Relaxed structures: SrSnS2

Films of SrSnS2 with (010) faces were cut to different thicknesses. Each has the bulk's composition, and bare surfaces. Indices refer to the conventional cell of the ordered crystal (Cm). The in-plane lattice was held at the bulk's, and all atoms relaxed.

The (010) surface of SrSnS2 (Cm), 5.9 Å film, relaxed in HSE06 (VASP):
8
Lattice="6.0071 -0.0288 0 -0.132 5.9977 0 0 0 15.9359" pbc="T T F"
S 5.749 0.025 6.502
Sn 3.167 0.054 6.59
Sr 5.939 3.011 6.561
S 2.963 2.719 6.759
S 2.897 5.717 9.177
Sn 3.101 3.053 9.346
Sr 6.005 0.013 9.375
S 5.683 3.024 9.434

The (010) surface of SrSnS2 (Cm), 5.9 Å film, relaxed in PBEsol (Quantum ESPRESSO):
8
Lattice="5.9 0.0079 0 -0.0934 5.8959 0 0 0 15.9359" pbc="T T F"
S 5.705 0.026 6.525
Sn 3.071 0.045 6.635
Sr 5.845 2.967 6.556
S 2.916 2.782 6.697
S 2.869 5.73 9.239
Sn 3.024 2.992 9.301
Sr 5.892 0.019 9.38
S 5.658 2.974 9.411

The (010) surface of SrSnS2 (Cm), 5.9 Å film, relaxed in r2SCAN (VASP):
8
Lattice="6.0118 -0.0696 0 -0.1729 6.0062 0 0 0 15.9359" pbc="T T F"
S 5.751 0 6.501
Sn 3.165 0.023 6.583
Sr -0.081 3.063 6.553
S 2.945 2.679 6.76
S 2.858 5.683 9.176
Sr 0.006 0.06 9.383
Sn 3.079 3.026 9.353
S 5.664 3.004 9.434

The (010) surface of SrSnS2 (Cm), 8.8 Å film, relaxed in HSE06 (VASP):
12
Lattice="6.0071 -0.0288 0 -0.132 5.9977 0 0 0 18.8719" pbc="T T F"
S 5.711 -0.012 6.496
S 3 2.652 6.542
Sr -0.04 2.998 6.496
Sn 3.163 0.123 6.625
Sr 5.991 -0.024 9.436
S 3.01 0.16 9.436
Sn 3.065 2.865 9.436
S 5.707 2.964 9.436
Sn 3.163 0.123 12.247
S 3 2.652 12.329
S 5.711 -0.012 12.376
Sr -0.04 2.998 12.376

The (010) surface of SrSnS2 (Cm), 8.8 Å film, relaxed in PBEsol (Quantum ESPRESSO):
12
Lattice="5.9 0.0079 0 -0.0934 5.8959 0 0 0 18.8719" pbc="T T F"
S 5.682 0.014 6.514
Sr -0.042 2.941 6.52
S 2.93 2.703 6.588
Sn 3.082 0.119 6.667
S 2.95 0.01 9.436
Sn 2.968 2.922 9.436
S 5.698 2.952 9.436
Sr 5.794 5.901 9.436
Sn 3.082 0.119 12.205
S 2.93 2.703 12.284
S 5.682 0.014 12.358
Sr -0.042 2.941 12.352

The (010) surface of SrSnS2 (Cm), 8.8 Å film, relaxed in r2SCAN (VASP):
12
Lattice="6.0118 -0.0696 0 -0.1729 6.0062 0 0 0 18.8719" pbc="T T F"
S 5.704 -0.045 6.493
S 2.988 2.619 6.542
Sr -0.045 3.017 6.487
Sn 3.151 0.086 6.625
Sr 5.988 -0.053 9.436
S 2.999 0.135 9.436
Sn 3.058 2.848 9.436
S 5.711 2.943 9.436
Sn 3.151 0.086 12.247
S 2.988 2.619 12.33
S 5.704 -0.045 12.379
Sr -0.045 3.017 12.384

The (010) surface of SrSnS2 (Cm), 11.7 Å film, relaxed in HSE06 (VASP):
16
Lattice="6.0071 -0.0288 0 -0.132 5.9977 0 0 0 21.8078" pbc="T T F"
S 5.781 0.028 6.416
Sn 3.205 0.053 6.414
Sr -0.037 3.041 6.468
S 2.998 2.722 6.611
S 2.871 5.703 8.991
Sn 3.033 3.066 9.201
Sr 5.988 0.011 9.366
S 5.66 3.021 9.382
S 5.726 0.022 12.426
Sr 5.921 3.01 12.442
Sn 3.099 0.067 12.607
S 2.937 2.704 12.817
S 2.932 5.721 15.197
Sr 0.029 0.042 15.339
S 5.715 3.027 15.392
Sn 3.139 3.052 15.394

The (010) surface of SrSnS2 (Cm), 11.7 Å film, relaxed in PBEsol (Quantum ESPRESSO):
16
Lattice="5.9 0.0079 0 -0.0934 5.8959 0 0 0 21.8078" pbc="T T F"
S 5.713 0.028 6.482
Sr -0.041 2.959 6.511
Sn 3.087 0.053 6.58
S 2.929 2.776 6.65
S 2.86 5.727 9.199
Sn 2.969 2.994 9.288
Sr 5.888 0.018 9.405
S 5.675 2.971 9.4
S 5.722 0.023 12.408
Sr 5.842 2.966 12.402
Sn 3.016 0.046 12.52
S 2.906 2.779 12.609
Sn 3.041 3.001 15.228
S 2.882 5.724 15.157
Sr 0.005 0.012 15.297
S 5.666 2.976 15.326

The (010) surface of SrSnS2 (Cm), 11.7 Å film, relaxed in r2SCAN (VASP):
16
Lattice="6.0118 -0.0696 0 -0.1729 6.0062 0 0 0 21.8078" pbc="T T F"
Sn 3.204 0.024 6.406
S 5.786 0.007 6.413
Sr -0.048 3.067 6.463
S 2.982 2.682 6.616
S 2.833 5.667 8.989
Sn 3.006 3.036 9.213
Sr 6.001 -0.012 9.371
S 5.637 2.998 9.387
S 5.723 -0.005 12.421
Sr 5.915 2.991 12.437
Sn 3.092 0.033 12.595
S 2.919 2.664 12.819
S 2.895 5.685 15.192
Sr 0.038 0.064 15.345
Sn 3.117 3.027 15.402
S 5.7 3.01 15.395
